Crystal record: HfNb5CN5 (P3m1)

The starting structure is that of NbN (Fm-3m), with 1/6 of the Nb replaced by Hf and 1/6 of the N replaced by C in one ordered arrangement.

Method
Structure relaxed by r2SCAN in the program VASP. Relaxed separately: PBEsol (VASP) and the machine-learned potential MACE-MPA-0.

Computing times, on virtual CPUs of a shared server
Method | k-points | One run
r2SCAN (VASP) | 11×11×2 | not given
r2SCAN (GPAW) | 11×11×2 | 4.6 min on 8 CPUs
PBEsol (VASP) | 11×11×2 | not given
TPSS (VASP) | 11×11×2 | not given
MACE-MPA-0 | n/a | under 1 s on 1 CPU
One run is the wall time to compute the 12-atom cell from scratch, at fixed geometry with those k-points, plus any analysis of its bands, orbitals and charges, which differs between methods.

A machine-learned potential finds that this structure, once disturbed, distorts and gains at least 25 meV per atom. The density of states is a broadened average over interpolated bands, and can be 20% or more from the value at the Fermi level itself. The formation energy's elemental references include diamond-cubic C. The k-mesh alone can make changes of about 3% in the density of states, so its trend here is hardly resolved.

Structure
The crystal is trigonal (P3m1). Its primitive cell in fractional coordinates:
a, b, c = 3.159, 3.159, 15.294 Å; α, β, γ = 90°, 90°, 120°
C 0 0 0.5024
N 0 0 0.995
N 0.6667 0.3333 0.8343
N 0.3333 0.6667 0.6717
N 0.6667 0.3333 0.3297
N 0.3333 0.6667 0.167
Nb 0.3333 0.6667 0.9106
Nb 0 0 0.7574
Nb 0.6667 0.3333 0.5791
Nb 0.3333 0.6667 0.4248
Nb 0.6667 0.3333 0.0823
Hf 0 0 0.2457

Properties
Formation energy (eV/atom): r2SCAN gives −1.242, PBEsol gives −1.259, MACE-MPA-0 gives −1.034
Volume per atom (Å³): r2SCAN gives 11.01, PBEsol gives 10.73, MACE-MPA-0 gives 11.21
Density of states within 0.4 eV of E_F (states/eV per atom): r2SCAN gives 0.37, PBEsol gives 0.41

It has no band gap in r2SCAN, and the states at the Fermi level are mainly Nb d.

Stability
At 0 K, MACE-MPA-0 finds it unstable, with imaginary vibration at the zone centre (down to 40i cm⁻¹).